Relaxed structures: MgY4Zn2Al

In MgY4Zn2Al, one Y atom in 16 (14-fold site) was replaced by Sc or La. All runs used one cell of 32 atoms, in which the atoms and the lattice relaxed.

Sc substituting for Y (14-fold site) in MgY4Zn2Al (R-3m), 1 in 16, relaxed in r2SCAN:
{"group": "R3m", "cell": {"a": 10.252, "c": 25.18}, "sites": [["Al", "3a", 0, 0, 0.4998], ["Al", "9b", 0.0066, 0.5033, 0.5006], ["Mg", "3a", 0, 0, 0.9981], ["Mg", "9b", 0.0027, 0.5014, 0.0002], ["Sc", "3a", 0, 0, 0.8722], ["Y", "3a", 0, 0, 0.129], ["Y", "3a", 0, 0, 0.3796], ["Y", "3a", 0, 0, 0.6215], ["Y", "9b", 0.0001, 0.5001, 0.8711], ["Y", "9b", 0.0025, 0.5012, 0.6203], ["Y", "9b", 0.1672, 0.3344, 0.7121], ["Y", "9b", 0.1687, 0.3373, 0.4626], ["Zn", "3a", 0, 0, 0.2578], ["Zn", "3a", 0, 0, 0.7459], ["Zn", "9b", 0.1674, 0.3349, 0.0761], ["Zn", "9b", 0.1693, 0.3386, 0.5891]]}

Sc substituting for Y (14-fold site) in MgY4Zn2Al (R-3m), 1 in 16, relaxed in PBEsol:
{"group": "R3m", "cell": {"a": 10.123, "c": 24.862}, "sites": [["Al", "3a", 0, 0, 0.5001], ["Al", "9b", 0.17, 0.3401, 0.8328], ["Mg", "3a", 0, 0, 0.0019], ["Mg", "9b", 0.1679, 0.3358, 0.3332], ["Sc", "3a", 0, 0, 0.128], ["Y", "3a", 0, 0, 0.3784], ["Y", "3a", 0, 0, 0.6207], ["Y", "3a", 0, 0, 0.8711], ["Y", "9b", 0.0008, 0.5004, 0.6214], ["Y", "9b", 0.0031, 0.5016, 0.8709], ["Y", "9b", 0.1669, 0.3338, 0.4621], ["Y", "9b", 0.1679, 0.3358, 0.7127], ["Zn", "3a", 0, 0, 0.2524], ["Zn", "3a", 0, 0, 0.7435], ["Zn", "9b", 0.0014, 0.5007, 0.2558], ["Zn", "9b", 0.0056, 0.5028, 0.7457]]}

La substituting for Y (14-fold site) in MgY4Zn2Al (R-3m), 1 in 16, relaxed in r2SCAN:
{"group": "R3m", "cell": {"a": 10.326, "c": 25.364}, "sites": [["Al", "3a", 0, 0, 0.4994], ["Al", "9b", 0.1702, 0.3404, 0.8332], ["La", "3a", 0, 0, 0.8699], ["Mg", "3a", 0, 0, 0.0005], ["Mg", "9b", 0.1687, 0.3373, 0.3334], ["Y", "3a", 0, 0, 0.1274], ["Y", "3a", 0, 0, 0.378], ["Y", "3a", 0, 0, 0.6198], ["Y", "9b", 0.0015, 0.5007, 0.1284], ["Y", "9b", 0.1669, 0.3338, 0.2051], ["Y", "9b", 0.1669, 0.3339, 0.7128], ["Y", "9b", 0.1681, 0.3362, 0.955], ["Zn", "3a", 0, 0, 0.2549], ["Zn", "3a", 0, 0, 0.739], ["Zn", "9b", 0.0002, 0.5001, 0.7435], ["Zn", "9b", 0.0046, 0.5023, 0.259]]}

La substituting for Y (14-fold site) in MgY4Zn2Al (R-3m), 1 in 16, relaxed in PBEsol:
{"group": "R3m", "cell": {"a": 10.193, "c": 24.996}, "sites": [["Al", "3a", 0, 0, 0.5006], ["Al", "9b", 0.0067, 0.5033, 0.5002], ["La", "3a", 0, 0, 0.1292], ["Mg", "3a", 0, 0, 0.9994], ["Mg", "9b", 0.0027, 0.5014, 0.9999], ["Y", "3a", 0, 0, 0.3795], ["Y", "3a", 0, 0, 0.6221], ["Y", "3a", 0, 0, 0.8727], ["Y", "9b", 0.0005, 0.5003, 0.621], ["Y", "9b", 0.001, 0.5005, 0.1282], ["Y", "9b", 0.0027, 0.5013, 0.3783], ["Y", "9b", 0.1667, 0.3335, 0.205], ["Zn", "3a", 0, 0, 0.2592], ["Zn", "3a", 0, 0, 0.7463], ["Zn", "9b", 0.0005, 0.5002, 0.2551], ["Zn", "9b", 0.1692, 0.3385, 0.0761]]}
